Relaxed structures: CoSe2

Films of CoSe2 with (010) faces were cut to different thicknesses. Each has the bulk's composition, and bare surfaces. The in-plane lattice was held at the bulk's, and all atoms relaxed.

CoSe2 (Pnnm), relaxed in r2SCAN (our DFT code):
{"group": "Pnnm", "cell": {"a": 4.883, "b": 5.792, "c": 3.605}, "sites": [["Co", "2a", 0, 0, 0], ["Se", "4g", 0.2169, 0.369, 0]]}

CoSe2 (Pnnm), relaxed in BEEF-vdW (VASP):
{"group": "Pnnm", "cell": {"a": 4.929, "b": 5.875, "c": 3.659}, "sites": [["Co", "2a", 0, 0, 0], ["Se", "4g", 0.2168, 0.3695, 0]]}

The (010) surface of CoSe2 (Pnnm), 8.6 Å film, relaxed in r2SCAN (our DFT code):
9
Lattice="3.6053 0 0 0 4.8833 0 0 0 20.2335" pbc="T T F"
Se 0 3.584 6.377
Co 1.803 2.455 7.376
Se 0 1 7.88
Se 1.803 3.49 9.377
Co 0 0 10.117
Se 1.803 1.393 10.857
Se 0 3.884 12.354
Co 1.803 2.428 12.858
Se 0 1.299 13.856

The (010) surface of CoSe2 (Pnnm), 8.6 Å film, relaxed in PBEsol (our DFT code):
9
Lattice="3.5849 0 0 0 4.8097 0 0 0 20.2335" pbc="T T F"
Se 0 3.506 6.422
Co 1.792 2.403 7.404
Se 0 0.983 7.907
Se 1.792 3.458 9.377
Co 0 0 10.117
Se 1.792 1.352 10.856
Se 0 3.827 12.326
Co 1.792 2.407 12.829
Se 0 1.303 13.812

The (010) surface of CoSe2 (Pnnm), 8.6 Å film, relaxed in BEEF-vdW (VASP):
9
Lattice="3.6591 0 0 0 4.9286 0 0 0 20.2335" pbc="T T F"
Se 0 3.605 6.318
Co 1.83 2.469 7.323
Se 0 1.004 7.845
Se 1.83 3.528 9.364
Co 0 0 10.117
Se 1.83 1.401 10.869
Se 0 3.925 12.388
Co 1.83 2.46 12.91
Se 0 1.324 13.916

The (010) surface of CoSe2 (Pnnm), 11.4 Å film, relaxed in r2SCAN (our DFT code):
12
Lattice="3.6053 0 0 0 4.8833 0 0 0 23.0928" pbc="T T F"
Se 0 3.6 6.345
Co 1.803 2.507 7.366
Se 0 1.045 7.856
Se 1.803 3.553 9.343
Co 0 0.042 10.117
Se 1.803 1.463 10.845
Se 0 3.905 12.248
Co 1.803 2.484 12.976
Se 0 1.111 13.75
Se 1.803 3.486 15.236
Co 0 0.065 15.727
Se 1.803 1.158 16.748

The (010) surface of CoSe2 (Pnnm), 11.4 Å film, relaxed in PBEsol (our DFT code):
12
Lattice="3.5849 0 0 0 4.8097 0 0 0 23.0928" pbc="T T F"
Se 0 3.545 6.408
Co 1.792 2.459 7.411
Se 0 1.036 7.905
Se 1.792 3.519 9.364
Co 0 0.041 10.136
Se 1.792 1.423 10.86
Se 0 3.828 12.233
Co 1.792 2.446 12.957
Se 0 1.114 13.729
Se 1.792 3.441 15.188
Co 0 0.054 15.682
Se 1.792 1.141 16.685

The (010) surface of CoSe2 (Pnnm), 11.4 Å film, relaxed in BEEF-vdW (VASP):
12
Lattice="3.6591 0 0 0 4.9286 0 0 0 23.0928" pbc="T T F"
Se 0 3.634 6.264
Co 1.83 2.523 7.295
Se 0 1.058 7.808
Se 1.83 3.591 9.313
Co 0 0.044 10.095
Se 1.83 1.471 10.837
Se 0 3.935 12.256
Co 1.83 2.508 12.997
Se 0 1.127 13.78
Se 1.83 3.523 15.285
Co 0 0.059 15.798
Se 1.83 1.17 16.829

The (010) surface of CoSe2 (Pnnm), 14.3 Å film, relaxed in r2SCAN (our DFT code):
15
Lattice="3.6053 0 0 0 4.8833 0 0 0 25.9522" pbc="T T F"
Se 0 3.567 6.333
Co 1.803 2.478 7.354
Se 0 1.018 7.839
Se 1.803 3.53 9.326
Co 0 0.009 10.114
Se 1.803 1.418 10.833
Se 0 3.846 12.223
Co 1.803 2.442 12.976
Se 0 1.037 13.729
Se 1.803 3.465 15.119
Co 0 4.874 15.838
Se 1.803 1.354 16.627
Se 0 3.865 18.114
Co 1.803 2.405 18.599
Se 0 1.316 19.619

The (010) surface of CoSe2 (Pnnm), 14.3 Å film, relaxed in PBEsol (our DFT code):
15
Lattice="3.5849 0 0 0 4.8097 0 0 0 25.9522" pbc="T T F"
Se 0 3.515 6.413
Co 1.792 2.43 7.414
Se 0 1.006 7.9
Se 1.792 3.495 9.363
Co 0 0.011 10.151
Se 1.792 1.382 10.865
Se 0 3.77 12.222
Co 1.792 2.405 12.976
Se 0 1.04 13.73
Se 1.792 3.428 15.088
Co 0 4.799 15.801
Se 1.792 1.315 16.589
Se 0 3.803 18.052
Co 1.792 2.38 18.539
Se 0 1.295 19.539

The (010) surface of CoSe2 (Pnnm), 14.3 Å film, relaxed in BEEF-vdW (VASP):
15
Lattice="3.6591 0 0 0 4.9286 0 0 0 25.9522" pbc="T T F"
Se 0 3.605 6.23
Co 1.83 2.496 7.259
Se 0 1.032 7.766
Se 1.83 3.568 9.274
Co 0 0.013 10.073
Se 1.83 1.428 10.803
Se 0 3.877 12.211
Co 1.83 2.464 12.976
Se 0 1.052 13.741
Se 1.83 3.501 15.149
Co 0 4.915 15.879
Se 1.83 1.361 16.678
Se 0 3.897 18.186
Co 1.83 2.433 18.693
Se 0 1.324 19.722

The (010) surface of CoSe2 (Pnnm), 17.2 Å film, relaxed in r2SCAN (our DFT code):
18
Lattice="3.6053 0 0 0 4.8833 0 0 0 28.8116" pbc="T T F"
Se 0 3.586 6.318
Co 1.803 2.496 7.337
Se 0 1.034 7.821
Se 1.803 3.547 9.31
Co 0 0.028 10.1
Se 1.803 1.436 10.819
Se 0 3.865 12.207
Co 1.803 2.464 12.968
Se 0 1.078 13.715
Se 1.803 3.52 15.096
Co 0 0.022 15.844
Se 1.803 1.423 16.605
Se 0 3.877 17.992
Co 1.803 2.47 18.712
Se 0 1.106 19.502
Se 1.803 3.475 20.991
Co 0 0.054 21.475
Se 1.803 1.144 22.494

The (010) surface of CoSe2 (Pnnm), 17.2 Å film, relaxed in PBEsol (our DFT code):
18
Lattice="3.5849 0 0 0 4.8097 0 0 0 28.8116" pbc="T T F"
Se 0 3.531 6.415
Co 1.792 2.448 7.415
Se 0 1.022 7.9
Se 1.792 3.513 9.365
Co 0 0.032 10.153
Se 1.792 1.401 10.868
Se 0 3.789 12.223
Co 1.792 2.426 12.989
Se 0 1.077 13.733
Se 1.792 3.482 15.078
Co 0 0.021 15.823
Se 1.792 1.384 16.589
Se 0 3.805 17.944
Co 1.792 2.437 18.658
Se 0 1.108 19.447
Se 1.792 3.427 20.912
Co 0 0.043 21.397
Se 1.792 1.126 22.396

The (010) surface of CoSe2 (Pnnm), 17.2 Å film, relaxed in BEEF-vdW (VASP):
18
Lattice="3.6591 0 0 0 4.9286 0 0 0 28.8116" pbc="T T F"
Se 0 3.621 6.193
Co 1.83 2.513 7.221
Se 0 1.048 7.726
Se 1.83 3.585 9.237
Co 0 0.033 10.036
Se 1.83 1.445 10.767
Se 0 3.896 12.173
Co 1.83 2.485 12.95
Se 0 1.088 13.704
Se 1.83 3.553 15.107
Co 0 0.02 15.862
Se 1.83 1.432 16.638
Se 0 3.909 18.045
Co 1.83 2.497 18.776
Se 0 1.12 19.575
Se 1.83 3.512 21.086
Co 0 0.049 21.591
Se 1.83 1.157 22.619
